Relaxed structures: LaCu2O4

In LaCu2O4, every Cu atom was replaced by Ag or Au. Each began in the structure of LaCu2O4, and the atoms and the lattice relaxed within its symmetry.

LaAg2O4 (I41/a), relaxed in r2SCAN (VASP):
{"group": "I4_1/a", "origin": 2, "cell": {"a": 6.086, "c": 10.404}, "sites": [["Ag", "8d", 0, 0, 0.5], ["La", "4a", 0, 0.25, 0.125], ["O", "16f", 0.148, 0.0485, 0.3222]]}

LaAg2O4 (I41/a), relaxed in PBEsol (VASP):
{"group": "I4_1/a", "origin": 2, "cell": {"a": 6.042, "c": 10.329}, "sites": [["Ag", "8d", 0, 0, 0.5], ["La", "4a", 0, 0.25, 0.125], ["O", "16f", 0.1482, 0.0493, 0.322]]}

LaAu2O4 (I41/a), unstable to distortion according to a learned potential, relaxed in PBEsol (VASP):
{"group": "I4_1/a", "origin": 2, "cell": {"a": 6.104, "c": 10.363}, "sites": [["Au", "8d", 0, 0, 0.5], ["La", "4a", 0, 0.25, 0.125], ["O", "16f", 0.1535, 0.0506, 0.3235]]}

LaAg2O4 (I41/a), held on the lattice of LaCu2O4, relaxed in r2SCAN (VASP):
{"group": "I4_1/a", "origin": 2, "cell": {"a": 5.875, "c": 9.754}, "sites": [["Ag", "8c", 0, 0, 0], ["La", "4b", 0, 0.25, 0.625], ["O", "16f", 0.1438, 0.4463, 0.8189]]}

LaAg2O4 (I41/a), held on the lattice of LaCu2O4, relaxed in PBEsol (VASP):
{"group": "I4_1/a", "origin": 2, "cell": {"a": 5.84, "c": 9.719}, "sites": [["Ag", "8d", 0, 0, 0.5], ["La", "4a", 0, 0.25, 0.125], ["O", "16f", 0.144, 0.0546, 0.3189]]}
